Relaxed structures: In6AlP5As2

The amount of Si in In6AlP5As2 was varied, by putting it in place of one In atom (site 3 of 6) in cells of 42 and 14 atoms. In each cell the atoms and the lattice relaxed.

Si substituting for In (site 3 of 6) in In6AlP5As2 (R3m), 5.56% Si, relaxed in PBE (VASP):
42
Lattice="-0.014 -7.2845 0.0041 -6.2876 3.6302 -0.0083 2.0722 -1.1964 -23.9971" pbc="T T T"
In -0.024 -4.84 -23.907
In -2.122 -1.214 -23.911
In -4.2 2.425 -23.918
P -0.019 0.011 -23.059
P -2.125 -3.636 -23.04
P -4.215 0.004 -23.044
Al -2.126 -3.636 -20.663
Al -4.216 0.005 -20.667
Al -0.021 0.012 -20.674
As -4.226 -2.423 -19.918
As -0.028 -2.414 -19.914
As -2.119 1.223 -19.913
In -4.221 -2.427 -17.235
In -0.023 -2.416 -17.231
In -2.112 1.219 -17.226
P -0.028 -4.84 -16.351
P -2.124 -1.21 -16.355
P -4.217 2.435 -16.358
In -0.02 -4.842 -13.776
In -2.118 -1.216 -13.78
In -4.217 2.435 -13.783
P -2.128 -3.651 -12.899
P -4.204 0.014 -12.903
P -0.039 0.023 -12.896
In -2.119 -3.678 -10.33
In -4.176 0.02 -10.334
In -0.046 0.027 -10.325
As -4.218 -2.424 -9.406
As -0.024 -2.419 -9.402
As -2.114 1.22 -9.145
In -4.194 -2.44 -6.772
In 0.002 -2.433 -6.768
Si -2.087 1.205 -6.697
P -0.19 -4.953 -5.961
P -2.107 -1.014 -5.965
P -4.016 2.319 -5.968
In -2.098 -1.171 -3.352
In -4.142 2.391 -3.356
In -0.049 -4.882 -3.348
P -2.106 -3.613 -2.499
P -4.226 -0.024 -2.503
P 0.029 -0.017 -2.503

Si substituting for In (site 3 of 6) in In6AlP5As2 (R3m), 16.7% Si, relaxed in PBE (VASP):
14
Lattice="-4.1948 0 0 2.0974 -3.6328 0 2.0974 1.2109 23.4527" pbc="T T T"
P 0 -2.422 0.845
Al 0 -2.422 3.219
As -2.097 -1.211 3.979
In -2.097 -1.211 6.656
P 0 0 7.536
In 0 0 10.108
P 0 -2.422 10.991
In 0 -2.422 13.559
As 2.097 -1.211 14.548
Si 2.097 -1.211 16.953
P 0 0 17.384
In 0 0 19.982
P 0 -2.422 20.849
In 0 -2.422 23.423
